Crystal record: RuGe2 (Fm-3m)

RuGe2 was built from RuCu2 (Fm-3m; itself made from NiSi2 by substitution) by replacing Cu by Ge.

How was it computed?
Structure relaxed by PBEsol in the program VASP. Relaxed separately: the machine-learned potential PET-OMat-S.

Computing times, on virtual CPUs of a shared server
Method | k-points | One run
PBEsol (VASP) | 12×12×12 | 29 s on 1 CPU
r2SCAN+rVV10 (VASP) | 12×12×12 | 3.3 min on 1 CPU
PET-OMat-S | n/a | under 1 s on 1 CPU
One run is the wall time to compute the 3-atom cell from scratch, at fixed geometry with those k-points, plus any analysis of its bands, orbitals and charges, which differs between methods.

The density of states is a broadened average over interpolated bands, and can be 20% or more from the value at the Fermi level itself. The Fermi velocity is from interpolated bands, which at times puts it 10 to 20% too low.

Where are the atoms?
The crystal is cubic, Fm-3m (No. 225), with a = 5.862 Å. Its sites are Ge 8c (1/4, 1/4, 1/4); Ru 4a (0, 0, 0).

What does the calculation predict?
Property | PBEsol | PET-OMat-S
Formation energy (eV/atom) | −0.035 | −0.041
Volume per atom (Å³) | 16.78 | 17.48
Bulk modulus (GPa) | n/a | 123
Density of states at E_F (states/eV per atom) | 0.80 | n/a
Highest phonon at Γ (cm⁻¹) | 167 | 172
Mean Fermi velocity (10⁵ m/s) | 4.6 | n/a

It has no band gap in PBEsol.

What is known of its stability?
At 0 K, PBEsol finds no imaginary vibration at the zone centre.